Relaxed structures: W2As3

In W2As3, every As atom was replaced by Si, P or Ge. Each began in the structure of W2As3, and the atoms and the lattice relaxed within its symmetry.

W2As3 (C2/m), relaxed in r2SCAN (VASP):
{"group": "C2/m", "cell": {"a": 13.342, "b": 3.326, "c": 9.611, "beta": 124.8}, "sites": [["As", "4i", 0.0855, 0, 0.8135], ["As", "4i", 0.1058, 0.5, 0.1313], ["As", "4i", 0.1245, 0.5, 0.5455], ["W", "4i", 0.1529, 0, 0.3729], ["W", "4i", 0.2478, 0.5, 0.8725]]}

W2Si3 (C2/m), relaxed in r2SCAN (VASP):
{"group": "C2/m", "cell": {"a": 12.537, "b": 3.165, "c": 8.539, "beta": 114.4}, "sites": [["Si", "4i", 0.039, 0, 0.7569], ["Si", "4i", 0.1021, 0.5, 0.5256], ["Si", "4i", 0.1071, 0.5, 0.0891], ["W", "4i", 0.176, 0, 0.3548], ["W", "4i", 0.2106, 0.5, 0.8647]]}

W2Si3 (C2/m), relaxed in PBEsol (VASP):
{"group": "C2/m", "cell": {"a": 12.577, "b": 3.07, "c": 8.526, "beta": 113.33}, "sites": [["Si", "4i", 0.0353, 0, 0.7588], ["Si", "4i", 0.1024, 0.5, 0.5295], ["Si", "4i", 0.1083, 0.5, 0.0859], ["W", "4i", 0.1779, 0, 0.3537], ["W", "4i", 0.2064, 0.5, 0.8604]]}

W2Ge3 (C2/m), relaxed in PBEsol (VASP):
{"group": "C2/m", "cell": {"a": 13.148, "b": 3.168, "c": 9.54, "beta": 122.47}, "sites": [["Ge", "4i", 0.0641, 0, 0.788], ["Ge", "4i", 0.1005, 0.5, 0.1258], ["Ge", "4i", 0.111, 0.5, 0.555], ["W", "4i", 0.1699, 0, 0.3797], ["W", "4i", 0.2474, 0.5, 0.8859]]}

W2P3 (C2/m), held on the lattice of W2As3, relaxed in r2SCAN (VASP):
{"group": "C2/m", "cell": {"a": 13.342, "b": 3.326, "c": 9.61, "beta": 124.8}, "sites": [["P", "4i", 0.0979, 0, 0.8228], ["P", "4i", 0.0992, 0.5, 0.1243], ["P", "4i", 0.1447, 0.5, 0.5485], ["W", "4i", 0.1419, 0, 0.3591], ["W", "4i", 0.2485, 0, 0.1306]]}

W2P3 (C2/m), held on the lattice of W2As3, relaxed in PBEsol (VASP):
{"group": "C2/m", "cell": {"a": 13.306, "b": 3.26, "c": 9.57, "beta": 124.53}, "sites": [["P", "4i", 0.0948, 0, 0.8223], ["P", "4i", 0.0993, 0.5, 0.1235], ["P", "4i", 0.1432, 0.5, 0.5505], ["W", "4i", 0.1423, 0, 0.358], ["W", "4i", 0.2488, 0, 0.1309]]}
